Crystal record: La2NiP2 (I4/mmm)

This crystal was modelled from La2NiN2 (I4/mmm) by replacing N by P.

Structure relaxed by r2SCAN in our DFT code. Relaxed separately: the hybrid HSE06 (our DFT code), PBEsol (our DFT code) and the hybrid HSE12 (our DFT code).

Computing times, on virtual CPUs of a shared AMD EPYC server
Method | k-points | One run
r2SCAN (our DFT code) | 10×10×10 | 62 s on 1 CPU
PBEsol (our DFT code) | 10×10×10 | 32 s on 1 CPU
r2SCAN+rVV10 (VASP) | 10×10×10 | not given
HSE06 (our DFT code) | 8×8×8 | 40 s on 6 CPUs
HSE12 (our DFT code) | 8×8×8 | 39 s on 6 CPUs
PBEsol+DMFT (w2dynamics) | 8×8×8 | not given
One run is the wall time to compute the 5-atom cell from scratch, at fixed geometry with those k-points, plus any analysis of its bands, orbitals and charges, which differs between methods. DMFT's k-points and times are for primitive cells, which can have fewer atoms, and one run covers its bands and all the iterations of its loop.

The properties listed below are for a state with no moment on Ni. The formation energy's elemental references include orthorhombic P. HSE06 tends to make a metal's bands too wide and its moments too large, so a GGA is often nearer to measurement. HSE12 tends to make a metal's bands too wide and its moments too large, so a GGA is often nearer to measurement. HSE12 is a refit of the screened hybrid HSE06, with more exact exchange. The density of states is a broadened average over interpolated bands, and can be 20% or more from the value at the Fermi level itself.

Tetragonal, I4/mmm (No. 139), with a = 4.221 Å, c = 13.955 Å
P 4e (0, 0, 0.1525)
Ni 2a (0, 0, 0)
La 4e (0, 0, 0.3574)

Property | r2SCAN | HSE06 | PBEsol | HSE12
Formation energy (eV/atom) | −1.265 | −1.279 | −1.105 | n/a
Volume per atom (Å³) | 24.87 | 24.86 | 23.67 | 24.95
Density of states at E_F (states/eV per atom) | 0.26 | 0.15 | 0.29 | 0.11
Highest phonon at Γ (cm⁻¹) | 414 | 394 | 426 | 390

It has no band gap in r2SCAN, and the states at the Fermi level are mainly Ni d, La d and P p. It has none in HSE06 or HSE12 either. Dynamical mean-field theory (PBEsol+DMFT in w2dynamics; U = 8.9 eV and J = 0.93 eV on Ni d; a static U of 2 eV on P p; no 4f states) describes the paramagnet at 600 K. Such results depend on U and J, and some true Mott insulators stay metals. The paramagnet is a Fermi liquid. It has a mass enhancement of 1.0 and no large unscreened d moment.

At 0 K, r2SCAN finds no imaginary vibration at the zone centre, though PBEsol finds almost no stiffness against one strain.